Relaxed structures: TaNbO5

In TaNbO5, every Nb atom was replaced by V or Sb. Each began in the structure of TaNbO5, and the atoms and the lattice relaxed within its symmetry.

TaVO5 (P21/m), held on the lattice of TaNbO5, relaxed in PBEsol (VASP):
{"group": "P2_1/m", "cell": {"a": 3.9, "b": 3.832, "c": 12.958, "beta": 90.11}, "sites": [["O", "2e", 0.0009, 0.75, 0.0673], ["O", "2e", 0.0054, 0.25, 0.2649], ["O", "2e", 0.0061, 0.75, 0.4388], ["O", "2e", 0.4904, 0.25, 0.4055], ["O", "2e", 0.4975, 0.75, 0.8888], ["Ta", "2e", 0.0091, 0.25, 0.1141], ["V", "2e", 0.0789, 0.25, 0.4051]]}
